Relaxed structures from a DFT study of interstitial Mo in YOF (R-3m)

They can include metastable forms and reference structures, such as a clean host or a free molecule. Learned potentials proposed many of the starting structures, and made any amorphous part.

A periodic cell (F44MoO44Y44, charge +5, atomic moments summing to 0.9 μB), relaxed in r2SCAN:
133
Lattice="-1.8981 -1.0959 12.5995 -11.3886 2.1917 -6.2998 3.7962 -10.9587 -6.2998" pbc="T T T"
O -7.571 -8.764 -10.287
O -5.689 -7.674 -8.612
O -7.616 -4.386 -8.609
Y -3.826 -8.727 -8.062
Y -5.721 -5.508 -8.084
Y -7.572 -8.758 -8.03
F -1.813 -9.875 -7.037
F -3.81 -6.585 -6.995
F -9.476 -3.267 -6.966
F -7.542 -6.55 -6.938
F -7.597 -8.762 -5.595
F -3.745 -8.771 -5.639
F 0.012 -8.758 -5.604
F -9.469 -5.464 -5.567
F -5.602 -5.451 -5.552
F -1.989 -5.468 -5.557
F -7.604 -2.101 -5.628
F -9.508 1.075 -5.632
Y -5.927 -3.334 -4.895
Y -5.681 -9.875 -4.603
Y -3.791 -6.693 -4.612
Y -7.593 -6.593 -4.561
Y -7.685 0.055 -4.608
Y -1.867 -9.849 -4.534
Y 1.922 -9.834 -4.513
Y 0.025 -6.616 -4.536
Y -9.549 -3.285 -4.536
O -3.813 -3.806 -4.154
O -5.679 -7.681 -4.028
O -1.897 -7.661 -4.001
O 1.89 -7.668 -3.987
O -7.568 -4.344 -3.964
O -5.414 -1.27 -3.996
O -9.487 -1.095 -3.99
Mo -3.796 -2.194 -3.142
O -3.792 -6.464 -2.359
O -5.7 -9.844 -2.325
O -1.882 -9.812 -2.317
O 1.936 -9.839 -2.27
O -7.601 -6.567 -2.298
O 0.016 -6.576 -2.264
O -9.505 -3.293 -2.27
O -2.175 -3.12 -2.302
O -11.382 0 -2.275
O -7.596 -0.002 -2.337
O -5.363 -3.094 -2.211
O -3.786 -0.581 -2.133
Y 0.043 -10.924 -1.76
Y -5.709 -7.686 -1.754
Y -9.491 -7.653 -1.738
Y -1.873 -7.684 -1.727
Y 1.923 -7.671 -1.702
Y -7.67 -4.424 -1.698
Y 0.086 -4.438 -1.695
Y -9.544 -1.099 -1.723
Y -5.941 -1.007 -1.462
Y -1.665 -1.05 -1.404
Y -3.781 -4.537 -1.347
F -7.617 -8.784 -0.734
F -3.797 -8.733 -0.718
F -9.488 -5.485 -0.703
F -5.738 -5.434 -0.704
F -1.847 -5.448 -0.666
F -7.598 -2.252 -0.699
F 0.011 -2.283 -0.671
F -9.463 1.095 -0.693
F 0.006 -8.782 -0.649
F -3.655 -2.368 -0.376
F -9.542 -7.697 0.64
F -5.707 -7.658 0.648
F 0.042 -11.007 0.705
F -1.899 -7.707 0.72
F -7.615 -4.394 0.681
F 0.008 -4.411 0.718
F -9.47 -1.109 0.667
F -5.715 -1.071 0.734
F -3.798 -4.547 0.833
F -1.808 -1.045 0.786
Y -7.619 -8.766 1.703
Y -3.823 -8.758 1.73
Y -9.515 -5.488 1.731
Y -11.34 -2.19 1.723
Y 0.012 -8.755 1.755
Y -5.74 -5.515 1.761
Y -1.884 -5.514 1.808
Y -7.606 -2.207 1.756
Y -3.785 -2.188 1.826
Y 0.013 -2.199 1.793
O -5.699 -3.293 2.24
O -5.714 -9.864 2.265
O 1.905 -9.871 2.299
O -7.634 -6.598 2.272
O -3.816 -6.629 2.316
O 0.004 -6.596 2.325
O -9.501 -3.289 2.275
O -1.886 -3.298 2.308
O -11.376 0.004 2.271
O -7.588 0.013 2.266
O -3.77 0.008 2.304
O -1.904 -9.98 2.36
O -3.8 -8.783 4.004
O -0.019 -8.758 4.029
O -5.723 -5.489 3.996
O -1.903 -5.495 4.031
O -11.397 -2.195 3.99
O -7.607 -2.183 3.992
O -3.794 -2.187 4.06
Y -3.829 -6.593 4.532
Y -9.508 -3.28 4.508
Y -5.707 -3.293 4.473
Y -1.888 -3.274 4.544
Y -11.332 -0.004 4.536
Y -7.607 0.032 4.492
Y -1.905 -9.749 4.615
Y -0.016 -6.565 4.603
F -7.681 -4.431 5.515
F -5.695 -0.941 5.47
F -0.092 -10.987 5.553
F -1.953 -7.668 5.641
F -3.772 -4.415 5.563
F -0.026 -4.371 5.632
F -9.503 -1.071 5.581
F -1.877 -1.085 5.619
F -5.814 -3.125 6.68
F -0.031 -6.575 6.994
F -1.9 -3.226 7
F -7.646 -0.039 6.967
Y -5.71 -0.949 7.651
Y -3.558 -4.47 7.761
Y -1.822 -1.055 7.999
O -4.129 -2.384 8.527
O -1.901 -5.477 8.634
O -1.922 -1.136 10.265

A periodic cell (F44MoO44Y44, charge +6), relaxed in r2SCAN:
133
Lattice="-1.8981 -1.0959 12.5995 -11.3886 2.1917 -6.2998 3.7962 -10.9587 -6.2998" pbc="T T T"
F -7.616 -7.07 -11.086
O -5.715 -7.666 -8.602
O -7.58 -4.399 -8.601
Y -3.764 -8.794 -7.992
Y -5.723 -5.426 -8.016
Y -7.586 -8.676 -7.941
F -1.912 -9.892 -7.023
F -7.606 -6.559 -6.976
F -3.845 -6.592 -7.023
F -9.427 -3.294 -7.001
F -0.042 -8.522 -5.756
F -1.796 -5.559 -5.719
F -7.603 -8.766 -5.634
F -3.816 -8.758 -5.636
F -9.516 -5.451 -5.601
F -5.689 -5.467 -5.642
F -7.711 -2.09 -5.503
Y -5.708 -9.823 -4.568
Y -2.022 -9.837 -4.559
Y -3.817 -6.589 -4.58
Y -7.537 -6.533 -4.598
Y -9.48 -3.348 -4.63
Y -5.697 -3.265 -4.612
Y -7.523 0.067 -4.612
Y 1.534 -9.574 -4.456
Y -0.066 -6.497 -4.446
O -7.585 -4.369 -4.051
O -3.798 -4.41 -4.058
O -9.794 -0.928 -4.063
O -5.691 -7.663 -4.026
O -1.921 -7.676 -3.992
O -5.702 -1.046 -4.049
O 1.829 -7.527 -3.938
O -11.32 1.542 -3.917
O -7.658 -0.039 -2.36
O -1.942 -9.862 -2.263
O 1.925 -9.86 -2.312
O -5.735 -9.805 -2.266
O -3.818 -6.579 -2.316
O -7.518 -6.507 -2.321
O -1.917 -3.361 -2.341
O -5.68 -3.26 -2.346
O -9.404 -3.201 -2.339
O -3.784 0.002 -2.344
O -0.04 -6.551 -2.223
O -11.451 -0.013 -2.036
Y -9.457 -7.48 -1.903
Y -2.064 -1.263 -1.94
Y -3.813 -4.41 -1.789
Y -7.504 -4.345 -1.751
Y -5.704 -1.09 -1.781
Y -1.934 -7.696 -1.742
Y -5.657 -7.626 -1.74
Y 1.89 -7.622 -1.68
Y 0.016 -4.383 -1.718
Y -9.385 -1.114 -1.543
F 0.096 -2.141 -0.857
F 0.017 -8.791 -0.699
F -3.801 -8.739 -0.661
F -9.463 -5.517 -0.659
F -1.974 -5.493 -0.702
F -7.548 -2.157 -0.677
F -3.827 -2.227 -0.749
F -9.477 1.099 -0.69
F -5.597 -5.404 -0.638
F -7.958 -8.484 -0.439
Y -0.138 -0.203 0.193
F -2.361 -0.403 0.329
F 0.046 -4.477 0.616
F -0.005 -10.957 0.692
F -1.861 -7.682 0.668
F -5.607 -7.619 0.705
F -7.56 -4.352 0.654
F -9.496 -1.107 0.703
F -5.689 -1.059 0.667
F -3.592 -4.22 0.861
O -1.373 -2.345 1.162
Y -1.833 -5.569 1.523
Y -3.852 -2.038 1.63
Y -0.009 -8.765 1.696
Y -3.703 -8.726 1.747
Y -5.644 -5.365 1.723
Y -11.387 -2.258 1.722
Y -7.596 -2.189 1.745
Y -7.291 -8.604 1.842
Y -9.473 -5.474 1.764
O -9.498 -3.338 2.248
O -1.887 -9.871 2.265
O 1.908 -9.847 2.25
O -0.006 -6.573 2.316
O -7.516 -6.489 2.278
O -5.664 -3.204 2.264
O -11.414 0.002 2.262
O -7.648 0.018 2.294
O -3.925 0.094 2.347
O -5.55 -9.821 2.362
O -3.69 -6.491 2.356
Mo -0.13 -2.559 2.4
O -1.143 -4.022 3.017
O -3.629 -2.242 3.886
O -0.067 -8.678 4.004
O -5.742 -5.414 4.001
O -11.344 -2.246 3.959
O -7.596 -2.183 3.99
O -3.691 -8.724 4.108
Y -11.258 -0.126 4.418
Y -1.876 -9.919 4.507
Y -5.699 -3.235 4.527
Y -4.008 -6.599 4.581
Y 0.19 -6.535 4.551
Y -9.464 -3.313 4.551
Y -7.602 0.024 4.57
Y -3.819 0.016 4.588
F -1.923 -5.885 4.68
Y -1.997 -3.297 4.909
F -3.83 -4.4 5.6
F 0.023 -4.41 5.635
F -7.646 -4.339 5.631
F -9.499 -1.11 5.594
F -5.639 -1.12 5.562
F -1.939 -1.119 5.69
F 0.393 -10.425 5.846
F -11.281 0.277 6.839
F -0.146 -6.687 6.862
F -5.699 -3.286 6.949
F -7.596 0.015 6.95
F -1.897 -3.325 7.088
Y -3.829 -4.45 7.998
Y -5.701 -1.093 7.95
Y -1.911 -1.074 8.052
O -3.796 -2.223 8.522
O -1.908 -5.462 8.605
O -1.973 -1.059 10.504

A periodic cell (F22MoO22Y22, charge +6), relaxed in r2SCAN:
67
Lattice="7.5924 -6.5752 0 -7.5924 -2.1917 6.2998 -1.8981 -7.6711 -6.2998" pbc="T T T"
F 0.014 -8.757 -5.557
F 1.914 -12.332 -5.292
Y -1.781 -9.823 -4.566
Y 3.889 -13.201 -4.479
Y 1.929 -9.868 -4.472
O 3.85 -10.98 -4.051
O 0.018 -10.986 -3.989
O -1.817 -7.674 -3.997
O 1.914 -7.667 -3.981
O -1.897 -9.872 -2.348
O 5.737 -9.855 -2.29
O -3.776 -6.587 -2.28
O 0.032 -6.506 -2.313
O -0.017 -13.18 -2.245
O 1.909 -9.85 -2.234
Y 3.825 -10.952 -1.831
Y 0.044 -10.935 -1.763
Y 1.84 -7.679 -1.751
Y 5.701 -7.69 -1.789
Y -1.851 -7.636 -1.784
Y -5.651 -7.634 -1.705
Y 0.012 -4.371 -1.744
Y -3.497 -10.817 -1.36
F 1.863 -12.097 -0.814
F 3.801 -8.574 -0.806
F -1.809 -5.488 -0.819
F -3.82 -8.753 -0.694
F -7.507 -8.735 -0.69
F -0.078 -8.694 -0.701
F 0.026 -2.191 -0.745
F -1.841 -12.07 -0.638
F 1.822 -5.496 -0.552
F -5.563 -12.365 -0.354
F -3.786 -4.288 0.394
F -1.792 -14.243 0.709
F 0.07 -10.802 0.689
F -5.576 -7.629 0.739
F -2.019 -7.637 0.722
F -0.056 -4.247 0.7
F -1.813 -1.227 0.733
F -3.731 -10.894 0.821
F 1.812 -7.768 0.781
Y 3.798 -8.689 1.403
Y -5.803 -5.465 1.381
Y -1.775 -5.479 1.368
Y -0.149 -8.67 1.683
Y -1.865 -12.071 1.782
Y -3.826 -8.799 1.779
Y -7.538 -8.722 1.775
Y 1.876 -5.529 1.875
O -1.903 -9.837 2.301
O -7.458 -6.465 2.341
O -3.788 -5.992 2.269
O 3.799 -6.799 2.441
O -0.128 -6.487 2.354
O -2.337 -3.549 2.416
O -5.236 -3.545 2.45
Mo -3.746 -4.498 3.479
O 0.017 -8.701 3.931
O -3.801 -8.655 3.973
O -2.216 -5.358 4.159
O -5.274 -5.333 4.213
O -3.759 -2.797 4.337
Y 0.029 -6.547 4.625
Y -5.942 -3.111 4.842
Y -3.788 -6.902 5.157
F -1.804 -7.723 5.694

A periodic cell (F44MoO44Y44, charge +6), relaxed in r2SCAN:
133
Lattice="-1.8981 -1.0959 12.5995 -11.3886 2.1917 -6.2998 3.7962 -10.9587 -6.2998" pbc="T T T"
O -7.565 -8.738 -10.321
O -5.7 -7.654 -8.6
O -7.621 -4.382 -8.565
Y -3.831 -8.83 -8.056
Y -7.587 -8.722 -8.054
Y -5.809 -5.526 -7.983
F -1.898 -9.906 -6.991
F -7.606 -6.576 -7.006
F -3.867 -6.532 -6.999
F -9.549 -3.251 -6.955
F -7.646 -8.781 -5.671
F -3.811 -8.742 -5.674
F -7.56 -2.214 -5.659
F -0.001 -8.816 -5.579
F -9.551 -5.468 -5.603
F -5.734 -5.487 -5.627
F -9.462 1.124 -5.614
F -1.9 -5.662 -5.424
Y -1.924 -9.871 -4.581
Y -5.744 -9.84 -4.616
Y -7.631 -6.576 -4.569
Y -9.476 -3.291 -4.587
Y -5.719 -3.311 -4.554
Y -7.554 -0.022 -4.62
Y 1.91 -9.851 -4.546
Y -3.858 -6.622 -4.523
Y 0.028 -6.624 -4.477
O -3.806 -4.392 -4.072
O -9.459 -1.097 -4.06
O -5.749 -7.684 -4.032
O -1.919 -7.743 -3.991
O 1.919 -7.694 -3.981
O -7.622 -4.377 -4.031
O -5.678 -1.096 -4.039
O -11.397 -0.016 -2.386
O -5.704 -9.854 -2.331
O -1.91 -9.894 -2.314
O 1.873 -9.849 -2.276
O -7.622 -6.57 -2.313
O -3.832 -6.592 -2.304
O -0.001 -6.6 -2.275
O -9.508 -3.295 -2.326
O -5.709 -3.287 -2.317
O -1.898 -3.29 -2.251
O -7.592 -0.003 -2.341
O -3.768 0.014 -2.308
Y -5.73 -7.696 -1.789
Y -1.939 -7.704 -1.78
Y -7.609 -4.373 -1.798
Y -3.812 -4.391 -1.843
Y 0.005 -4.374 -1.762
Y -9.428 -1.107 -1.798
Y -5.701 -1.087 -1.806
Y -1.846 -1.085 -1.755
Y -0.017 -10.829 -1.686
Y -9.455 -7.676 -1.695
Y 1.871 -7.66 -1.699
F -5.78 -5.516 -0.795
F -1.86 -5.536 -0.777
F -3.804 -2.079 -0.801
F -9.526 1.069 -0.754
F -3.816 -8.797 -0.703
F -0.076 -8.765 -0.656
F -9.447 -5.43 -0.651
F -7.624 -2.164 -0.737
F 0.045 -2.167 -0.699
F -7.531 -8.728 -0.636
F -3.837 -4.316 0.383
F -9.55 -1.113 0.632
F 0.004 -10.958 0.687
F -2.034 -7.666 0.742
F -9.442 -7.625 0.73
F -0.093 -4.268 0.728
F -7.532 -4.249 0.706
F -5.765 -1.224 0.714
F -1.84 -1.236 0.743
F -5.565 -7.637 0.753
Y -1.763 -5.557 1.409
Y -5.835 -5.507 1.386
Y -3.814 -2.086 1.384
Y -7.764 -2.098 1.645
Y 0.156 -2.096 1.647
Y -3.786 -8.926 1.686
Y -7.565 -8.742 1.735
Y 0.011 -8.794 1.771
Y -9.527 -5.474 1.765
Y -11.403 -2.205 1.784
O -7.639 0.022 2.236
O -5.683 -9.879 2.271
O -1.887 -9.869 2.313
O 1.879 -9.849 2.312
O -0.084 -6.54 2.343
O -3.819 -6.01 2.27
O -9.514 -3.287 2.292
O -11.38 0.004 2.293
O -7.505 -6.486 2.36
O -2.38 -3.556 2.358
O -5.256 -3.542 2.397
O -3.795 -0.141 2.356
Mo -3.773 -4.462 3.448
O -7.618 -2.179 3.914
O -3.793 -8.757 3.979
O -11.393 -2.189 4.012
O 0.026 -8.777 4.052
O -2.235 -5.343 4.097
O -5.29 -5.289 4.197
O -3.792 -2.756 4.283
Y -11.368 0.014 4.548
Y -7.646 0.06 4.512
Y -1.849 -9.93 4.584
Y 0.113 -6.648 4.613
Y -9.568 -3.282 4.564
Y -5.993 -3.117 4.843
Y -1.606 -3.148 4.907
Y -3.782 -6.92 5.039
F -1.83 -7.678 5.645
F -0.01 -4.471 5.587
F -7.58 -4.439 5.564
F -9.458 -1.097 5.587
F -5.644 -1.08 5.566
F -1.962 -1.088 5.552
F 0.018 -11.012 5.678
F -3.649 -4.635 5.891
F 0.001 -6.598 7.004
F -5.698 -3.262 7.016
F -7.542 -0.013 6.961
F -1.831 -3.236 7.07
Y -3.79 -4.383 8.114
Y -5.651 -1.096 8.071
Y -1.882 -1.053 8.093
O -1.896 -5.496 8.604
O -3.763 -2.191 8.608
O -1.862 -1.066 10.329

A periodic cell (F22MoO22Y22, charge +6), relaxed in HSE06:
67
Lattice="7.5924 -6.5752 0 -7.5924 -2.1917 6.2998 -1.8981 -7.6711 -6.2998" pbc="T T T"
F 0.012 -8.664 -5.637
Y 1.728 -9.916 -5.012
Y 3.762 -13.164 -4.516
Y -1.878 -9.879 -4.515
O 3.774 -10.375 -4.173
O 0.116 -10.873 -3.96
O -1.882 -7.623 -4
Mo 3.802 -8.775 -3.14
O 0.112 -6.588 -2.365
O -3.79 -6.397 -2.351
O -0.021 -13.111 -2.316
O -1.871 -9.846 -2.312
O -5.727 -9.846 -2.227
O 2.391 -9.613 -2.162
O 5.254 -9.627 -2.246
O 3.817 -7.169 -2.114
Y -3.794 -10.956 -1.873
Y -0.037 -10.969 -1.765
Y -1.868 -7.654 -1.826
Y -5.768 -7.648 -1.784
Y 0.099 -4.422 -1.699
Y 1.731 -7.574 -1.361
Y 5.871 -7.613 -1.293
Y 3.814 -11.14 -1.244
F -3.792 -8.545 -0.913
F -1.844 -12.08 -0.829
F 0.047 -8.829 -0.73
F -7.704 -8.733 -0.727
F 2.009 -5.472 -0.701
F -1.792 -5.444 -0.691
F -0.006 -2.285 -0.666
F 1.827 -11.989 -0.643
F 3.923 -8.919 -0.28
F -3.883 -10.834 0.282
F -1.827 -7.742 0.647
F -2.013 -14.249 0.693
F -0.053 -10.886 0.716
F -5.8 -7.714 0.694
F 0.112 -4.411 0.72
F 3.881 -4.368 0.71
F 1.856 -7.65 0.81
F 5.792 -7.581 0.871
F -3.8 -4.618 0.919
Y -1.743 -12.138 1.342
Y -3.812 -8.596 1.253
Y -7.703 -8.717 1.689
Y 0.044 -8.754 1.756
Y -5.726 -5.499 1.824
Y -1.821 -5.503 1.781
Y 1.915 -5.457 1.794
Y 3.796 -8.767 1.867
O -5.242 -10.111 2.248
O -2.388 -10.113 2.179
O -1.863 -3.303 2.222
O 1.874 -9.879 2.305
O 0.029 -6.612 2.305
O 3.805 -6.556 2.317
O -3.805 -6.762 2.354
O -7.712 -6.549 2.351
O -0.11 -8.847 3.952
O -5.713 -5.524 3.997
O -1.905 -5.497 3.977
Y -3.763 -6.557 4.515
Y -0.012 -6.593 4.495
Y -5.712 -3.269 4.509
F -3.889 -4.465 5.424
F -1.98 -7.683 5.582

A periodic cell (F22MoO22Y22, charge +5, net moment 1 μB), relaxed in HSE06:
67
Lattice="7.5924 -6.5752 0 -7.5924 -2.1917 6.2998 -1.8981 -7.6711 -6.2998" pbc="T T T"
F 1.983 -12.025 -5.571
F -0.011 -8.681 -5.649
Y 1.691 -9.892 -4.921
Y 3.772 -13.187 -4.555
Y -1.907 -9.886 -4.519
O 3.783 -10.343 -4.171
O 0.057 -10.904 -3.988
O 2.205 -7.859 -4.012
O -1.881 -7.642 -4.015
Mo 3.798 -8.77 -3.144
O -3.795 -6.391 -2.39
O -0.015 -13.106 -2.324
O -1.88 -9.849 -2.31
O 5.394 -9.683 -2.289
O 0.044 -6.566 -2.338
O -5.708 -9.844 -2.248
O 2.249 -9.667 -2.213
O 3.807 -7.194 -2.123
Y -3.787 -10.953 -1.837
Y -0.004 -10.951 -1.777
Y -5.752 -7.639 -1.793
Y -1.901 -7.646 -1.827
Y 0.041 -4.39 -1.721
Y 1.678 -7.605 -1.439
Y 5.906 -7.639 -1.385
Y 3.806 -11.091 -1.313
F -3.795 -8.529 -0.877
F -1.83 -12.059 -0.774
F 1.849 -12.023 -0.663
F -0.01 -8.813 -0.712
F -7.668 -8.715 -0.706
F -1.829 -5.459 -0.687
F 2.001 -5.491 -0.723
F 0.015 -2.273 -0.656
F 3.917 -8.963 -0.337
F -3.889 -10.774 0.336
F -2.003 -14.232 0.719
F 0.007 -10.905 0.704
F -5.761 -7.697 0.688
F -1.849 -7.707 0.663
F 0.077 -4.431 0.701
F 1.838 -7.67 0.763
F 5.776 -7.603 0.81
F -3.796 -4.627 0.877
Y -3.804 -8.641 1.315
Y -1.684 -12.113 1.429
Y -7.64 -8.754 1.713
Y 0.009 -8.773 1.772
Y 3.789 -8.772 1.831
Y -5.692 -5.507 1.823
Y -1.838 -5.512 1.789
Y 1.897 -5.479 1.773
O -2.245 -10.057 2.226
O -1.882 -3.306 2.243
O 1.883 -9.877 2.304
O -7.64 -6.577 2.328
O 0.019 -6.617 2.317
O 3.797 -6.571 2.293
O -3.797 -6.764 2.389
O -0.051 -8.819 3.983
O -5.711 -5.508 4.011
O -1.897 -5.483 4.002
Y 0.005 -6.573 4.52
Y -5.683 -3.264 4.513
Y -3.771 -6.538 4.552
F -3.873 -4.448 5.485
F -1.98 -7.7 5.565

A periodic cell (F22MoO22Y22, charge +4, net moment 2 μB), relaxed in HSE06:
67
Lattice="7.5924 -6.5752 0 -7.5924 -2.1917 6.2998 -1.8981 -7.6711 -6.2998" pbc="T T T"
F 2.001 -12.051 -5.574
F 0.09 -8.655 -5.581
Y 1.805 -9.914 -4.786
Y 3.773 -13.211 -4.557
Y -1.886 -9.887 -4.533
O 0.055 -10.919 -4.001
O -1.906 -7.678 -4.015
O 3.811 -10.536 -3.908
O 2.263 -7.887 -3.887
Mo 3.806 -8.775 -2.864
O -3.81 -6.564 -2.356
O -0.003 -6.528 -2.363
O 0.031 -13.106 -2.322
O -5.682 -9.872 -2.287
O -1.864 -9.878 -2.296
O 2.105 -9.768 -2.187
O 5.525 -9.765 -2.177
O 3.809 -6.776 -2.222
Y -3.776 -10.966 -1.781
Y 0.044 -10.938 -1.764
Y -5.739 -7.701 -1.769
Y -1.902 -7.711 -1.788
Y -0.026 -4.324 -1.74
Y 3.8 -11.213 -1.471
Y 1.695 -7.515 -1.523
Y 5.922 -7.533 -1.509
F -1.803 -12.082 -0.742
F -7.649 -8.723 -0.708
F -3.79 -8.651 -0.739
F -0.011 -8.734 -0.721
F 3.81 -8.746 -0.732
F -1.875 -5.562 -0.667
F 1.915 -5.437 -0.675
F 0.066 -2.149 -0.66
F 1.879 -12.108 -0.622
F -3.78 -10.936 0.481
F -0.033 -10.857 0.707
F -1.845 -7.768 0.747
F 1.882 -7.676 0.72
F 5.712 -7.645 0.731
F -3.784 -4.412 0.745
F 0.017 -4.366 0.673
F -1.974 -14.235 0.755
F -5.752 -7.776 0.763
Y -1.787 -12.084 1.512
Y -3.788 -8.638 1.541
Y -7.685 -8.717 1.704
Y 0.064 -8.732 1.742
Y 3.813 -8.782 1.78
Y -5.701 -5.47 1.792
Y -1.85 -5.468 1.769
Y 1.917 -5.457 1.758
O 1.912 -9.864 2.299
O -3.792 -6.601 2.303
O 0.038 -6.562 2.286
O 3.796 -6.596 2.288
O -7.64 -6.531 2.299
O -1.876 -3.284 2.275
O -2.219 -10.061 2.411
O 0.02 -8.755 3.946
O -5.712 -5.503 4.003
O -1.893 -5.485 3.998
Y -3.781 -6.587 4.526
Y 0.034 -6.529 4.509
Y -5.651 -3.287 4.532
F -1.867 -7.645 5.608
F -3.844 -4.449 5.551

A periodic cell (F22MoO22Y22, charge +3, net moment 1 μB), relaxed in HSE06:
67
Lattice="7.5924 -6.5752 0 -7.5924 -2.1917 6.2998 -1.8981 -7.6711 -6.2998" pbc="T T T"
F -0.004 -8.771 -5.623
Y 1.714 -9.983 -4.739
Y -1.935 -9.877 -4.556
Y 3.774 -13.151 -4.542
O -0.037 -10.987 -4.011
O 3.776 -10.804 -3.956
O 2.026 -7.776 -3.968
O -1.913 -7.675 -4.034
Mo 3.788 -8.773 -3.163
O 2.026 -9.791 -2.387
O 5.551 -9.769 -2.359
O -0.014 -13.139 -2.305
O -5.701 -9.875 -2.319
O -1.89 -9.877 -2.316
O -3.814 -6.617 -2.313
O -0.035 -6.563 -2.329
Y -3.795 -10.969 -1.786
Y 0.002 -10.958 -1.773
Y -5.741 -7.7 -1.764
Y -1.912 -7.707 -1.783
Y -0.014 -4.364 -1.755
Y 3.782 -11.131 -1.614
Y 1.743 -7.594 -1.626
Y 5.863 -7.563 -1.588
F 3.784 -8.767 -0.903
F -5.672 -12.066 -0.72
F -1.909 -12.035 -0.706
F 1.874 -12.041 -0.696
F -7.6 -8.771 -0.688
F -3.804 -8.808 -0.71
F 0.002 -8.793 -0.716
F -1.903 -5.481 -0.715
F 1.898 -5.481 -0.725
F -0.012 -2.199 -0.703
F -1.913 -14.257 0.697
F -0.018 -10.945 0.688
F -5.705 -7.682 0.688
F -1.889 -7.697 0.668
F 1.893 -7.702 0.679
F 5.656 -7.671 0.692
F -3.804 -4.354 0.683
F -0.008 -4.391 0.661
F 3.799 -4.403 0.672
F -3.799 -10.97 0.875
Y -1.759 -12.143 1.598
Y -3.798 -8.607 1.587
Y -7.594 -8.798 1.727
Y -0.017 -8.779 1.746
Y -1.867 -5.462 1.737
Y 1.875 -5.514 1.739
Y 3.779 -8.769 1.759
Y -5.695 -5.455 1.756
O 1.875 -9.861 2.289
O -7.573 -6.599 2.301
O -0.002 -6.598 2.277
O 3.781 -6.576 2.286
O -3.794 -6.545 2.286
O -1.906 -3.288 2.291
O -2.041 -9.946 2.359
O -3.792 -8.933 3.929
O 0.021 -8.75 3.983
O -5.695 -5.487 4.006
O -1.899 -5.49 3.986
Y -3.79 -6.586 4.515
Y 0.008 -6.552 4.533
Y -5.673 -3.285 4.529
F -1.916 -7.663 5.601

A periodic cell (F22MoO22Y22, charge +2), relaxed in HSE06:
67
Lattice="7.5924 -6.5752 0 -7.5924 -2.1917 6.2998 -1.8981 -7.6711 -6.2998" pbc="T T T"
F -0.004 -8.774 -5.624
Y 1.769 -9.95 -4.689
Y -1.925 -9.873 -4.564
Y 3.78 -13.146 -4.55
O -0.035 -10.985 -4.012
O 3.791 -10.858 -3.962
O -1.91 -7.676 -4.033
O 1.987 -7.736 -3.97
Mo 3.789 -8.773 -3.163
O 1.988 -9.813 -2.364
O 5.591 -9.81 -2.357
O -0.012 -13.143 -2.304
O -5.702 -9.875 -2.321
O -1.893 -9.875 -2.317
O -3.813 -6.628 -2.313
O -0.047 -6.56 -2.322
Y -3.795 -10.971 -1.781
Y 0.011 -10.953 -1.778
Y -5.735 -7.699 -1.765
Y -1.913 -7.705 -1.779
Y -0.027 -4.362 -1.76
Y 3.786 -11.113 -1.639
Y 1.76 -7.6 -1.644
Y 5.808 -7.596 -1.639
F 3.786 -8.765 -0.88
F -5.672 -12.061 -0.715
F 1.881 -12.053 -0.698
F -1.911 -12.038 -0.708
F -7.592 -8.774 -0.691
F -3.804 -8.813 -0.708
F -0.009 -8.785 -0.709
F -1.91 -5.486 -0.704
F 1.886 -5.477 -0.713
F -0.013 -2.195 -0.703
F -1.901 -14.26 0.685
F -0.006 -10.953 0.681
F -5.698 -7.677 0.677
F -1.896 -7.684 0.67
F 1.895 -7.699 0.681
F 5.655 -7.676 0.689
F -0.015 -4.388 0.663
F 3.795 -4.401 0.671
F -3.804 -4.349 0.68
F -3.801 -10.971 0.853
Y -1.776 -12.137 1.617
Y -3.802 -8.624 1.612
Y -7.581 -8.801 1.734
Y -1.873 -5.464 1.738
Y 1.877 -5.503 1.737
Y -0.026 -8.784 1.75
Y 3.78 -8.767 1.753
Y -5.695 -5.457 1.751
O -2.003 -9.924 2.336
O 1.877 -9.862 2.289
O -7.562 -6.602 2.294
O -0.004 -6.593 2.277
O 3.78 -6.575 2.284
O -3.794 -6.534 2.285
O -1.905 -3.288 2.293
O -3.807 -8.879 3.934
O 0.021 -8.752 3.984
O -5.699 -5.486 4.006
O -1.898 -5.492 3.989
Y -3.797 -6.593 4.522
Y 0.005 -6.563 4.536
Y -5.682 -3.289 4.537
F -1.911 -7.667 5.601

A periodic cell (F22MoO22Y22, charge +1, net moment 1 μB), relaxed in HSE06:
67
Lattice="7.5924 -6.5752 0 -7.5924 -2.1917 6.2998 -1.8981 -7.6711 -6.2998" pbc="T T T"
F -0.003 -8.752 -5.623
Y 1.821 -9.918 -4.705
Y -1.907 -9.857 -4.552
Y 3.802 -13.119 -4.538
O -0.006 -10.959 -4.005
O 3.802 -10.841 -3.996
O -1.873 -7.655 -3.997
O 1.998 -7.733 -4.001
Mo 3.797 -8.768 -3.155
O 0.013 -13.141 -2.315
O -5.691 -9.872 -2.279
O -1.886 -9.868 -2.308
O 2.003 -9.804 -2.306
O 5.595 -9.801 -2.302
O -3.797 -6.58 -2.317
O -0.005 -6.556 -2.302
Y -3.787 -10.963 -1.768
Y 0.036 -10.942 -1.773
Y -5.71 -7.681 -1.759
Y -1.894 -7.681 -1.765
Y -0.034 -4.358 -1.756
Y 3.796 -11.06 -1.606
Y 1.81 -7.617 -1.604
Y 5.775 -7.614 -1.597
F -1.828 -12.069 -0.734
F 1.878 -12.058 -0.689
F -7.592 -8.756 -0.694
F -0.014 -8.784 -0.698
F -3.785 -8.713 -0.73
F -1.887 -5.485 -0.688
F 1.904 -5.459 -0.689
F 0.006 -2.206 -0.68
F 3.802 -8.749 -0.507
F -3.799 -10.972 0.502
F -1.901 -14.267 0.686
F 0.016 -10.941 0.693
F -5.704 -7.667 0.685
F -1.876 -7.669 0.687
F 1.83 -7.658 0.731
F 5.748 -7.612 0.735
F -3.805 -4.435 0.725
F 0.002 -4.394 0.69
F 3.809 -4.41 0.695
Y -1.809 -12.107 1.601
Y -3.794 -8.667 1.602
Y 1.887 -5.492 1.749
Y -7.556 -8.792 1.753
Y -0.033 -8.782 1.77
Y 3.789 -8.763 1.764
Y -5.695 -5.469 1.761
Y -1.88 -5.47 1.755
O -2 -9.921 2.304
O 1.889 -9.859 2.305
O -7.586 -6.593 2.298
O -3.793 -6.571 2.312
O -0.01 -6.583 2.312
O 3.798 -6.578 2.294
O -1.899 -3.279 2.275
O -3.799 -8.887 3.991
O 0.009 -8.765 4.001
O -5.716 -5.495 3.994
O -1.899 -5.477 4.002
Y -3.799 -6.608 4.534
Y 0.014 -6.564 4.548
Y -5.684 -3.293 4.548
F -1.908 -7.644 5.602
F -3.846 -4.443 5.562
